YSc2In3 (P4/mmm)

YSc2In3 was derived from CaSc2In3 (P4/mmm) by replacing Ca by Y.

How was it computed?
Our DFT code relaxed the cell in r2SCAN, with our DFT code's soft PAW datasets, plane waves to 500 eV, Gaussian smearing of 0.1 eV. A copy was also relaxed with PBEsol (our DFT code).

Computing times, on virtual CPUs of a shared AMD EPYC server
Method | k-points | One run
r2SCAN (our DFT code) | 11×11×4 | 45 s on 1 CPU
PBEsol (our DFT code) | 11×11×4 | 35 s on 1 CPU
r2SCAN+SOC (our DFT code) | 11×11×4 | 58 s on 2 CPUs
TM (VASP) | 11×11×4 | not given
HISS (our DFT code) | 9×9×3 | 72 s on 4 CPUs
HSE06 (our DFT code) | 9×9×3 | 68 s on 4 CPUs
One run is the wall time to compute the 6-atom cell from scratch, at fixed geometry with those k-points, plus any analysis of its bands, orbitals and charges, which differs between methods.

The plasma energy is the unscreened one, from the bands' slopes on the Fermi surface, which was sampled on a fine grid of its own, and not on the k-mesh. It is not the plasmon's energy, which is shifted by transitions between bands. Among metals that have been measured, Drude fits to optical data mostly come within 10% of such values for simple and noble metals. They are up to about 40% lower for transition metals and their compounds, and lower still for strongly correlated ones. The mean over directions is a root mean square. The product ρλ of resistivity and mean free path follows from the Fermi surface alone, which was sampled on a fine grid of its own, and not on the k-mesh. It assumes one mean free path λ for all electrons, and gives neither ρ nor λ by itself. The smaller it is, the less resistivity a thin film's or wire's surfaces add. As a guide to real films it is rough: among metals that have been measured, fits to resistivity against thickness match it for some, and are larger for most, at times tenfold. The mean over directions is a harmonic one, and can be far from the value in any one direction: here the values in the basal plane and along c differ by a factor of up to 1.6.

What does the calculation predict?
Formation energy (eV/atom): r2SCAN gives −0.554, PBEsol gives −0.505
Volume per atom (Å³): r2SCAN gives 23.69, PBEsol gives 22.89
Drude plasma energy (mean over directions), in eV: r2SCAN gives 3.06, PBEsol gives 2.93
Resistivity times mean free path, ρλ (mean over directions), in 10⁻¹⁶ Ω m²: r2SCAN gives 25.1, PBEsol gives 26.5

It has no band gap in r2SCAN, and the states at the Fermi level are mainly Sc d and Y d. It has none in HISS or HSE06 either. The machine-learned potential PET-MAD-S 1.6 has no result, as it relaxes the crystal to another structure.

What is known of its stability?
At 0 K, PBEsol finds no imaginary vibration in a supercell of 192 atoms.

Where are the atoms?
data_YSc2In3
_symmetry_space_group_name_H-M 'P4/mmm'
_symmetry_Int_Tables_number 123
_cell_length_a 3.621
_cell_length_b 3.621
_cell_length_c 10.837
_cell_angle_alpha 90
_cell_angle_beta 90
_cell_angle_gamma 90
loop_
_atom_site_label
_atom_site_fract_x
_atom_site_fract_y
_atom_site_fract_z
Y1 0 0 0
Sc1 0 0 0.342
In1 0.5 0.5 0.5
In2 0.5 0.5 0.184